Mg4Zn3CdTe8 (C2)

Mg4Zn3CdTe8 was derived from MgZnTe2 (I-42d) by replacing 25% of the Zn by Cd in an ordered pattern.

HSE06: hybrid DFT (VASP), gave the structure
r2SCAN: meta-GGA DFT (VASP), relaxed for itself

Computing times, on virtual CPUs of a shared Intel Xeon server
Method | k-points | One run
HSE06 (VASP) | 2×2×2 | 5.5 min on 8 CPUs
r2SCAN (VASP) | 4×4×3 | 5.3 min on 8 CPUs
SCAN+rVV10 (VASP) | 4×4×3 | 8.2 min on 4 CPUs
r2SCAN+D3(BJ) (VASP) | 4×4×3 | 7.8 min on 4 CPUs
M05 (VASP) | 2×2×2 | 5.3 min on 8 CPUs
One run is the wall time to compute the 16-atom cell from scratch, at fixed geometry with those k-points, plus any analysis of its bands, orbitals and charges, which differs between methods. Semilocal runs correct the energies, forces and stresses of HSE06 (VASP) for a coarse k-mesh, and a single run's time leaves them out.

Spin-orbit coupling is left out of the properties listed below, though the crystal holds Te. The HSE06 k-mesh is coarse, which can put its gap about 0.05 eV off.

The crystal is monoclinic (C2). Its primitive cell in POSCAR format:
Mg4Zn3CdTe8
1.0
-3.1781 3.1793 6.3329
3.1781 -3.1793 6.3329
6.3598 6.3622 0
Mg Cd Zn Te
4 1 3 8
Direct
0.4995 0.9995 0.25
0.001 0.501 0.75
0.0012 0.9989 0.9962
0.4989 0.5012 0.5038
0.0005 0.5005 0.25
0.499 0.999 0.75
0.4999 0.4995 0.9957
0.9995 0.9999 0.5043
0.3847 0.3794 0.2417
0.8652 0.8809 0.7419
0.878 0.3628 0.5037
0.3839 0.8657 0.9915
0.8794 0.8847 0.2583
0.3809 0.3652 0.7581
0.8628 0.378 0.9963
0.3657 0.8839 0.5085

Property | Method and value
Band gap (eV) | HSE06 gives 2.60, r2SCAN gives 2.31
Formation energy (eV/atom) | HSE06 gives −0.809, r2SCAN gives −0.798
Volume per atom (Å³) | HSE06 gives 32.01, r2SCAN gives 31.89

In HSE06 the gap is direct in this ordered cell; the valence edge is mainly Te p; the conduction edge is mainly Te s and Zn s. M05 typically makes a semiconductor's gap 0.8 eV too wide. The hybrid M05 in the program VASP disagrees on the band gap, giving 3.67 eV. The machine-learned potential PET-OMat-S+D3(BJ) disagrees on the formation energy, giving −0.581 eV/atom.

At 0 K, the machine-learned potential PET-OMat-S+D3(BJ) finds no imaginary vibration at the zone centre. Its HSE06 energy of mixing from MgZnTe2 and MgCdTe2 in the I-42d structure is +3 meV/atom.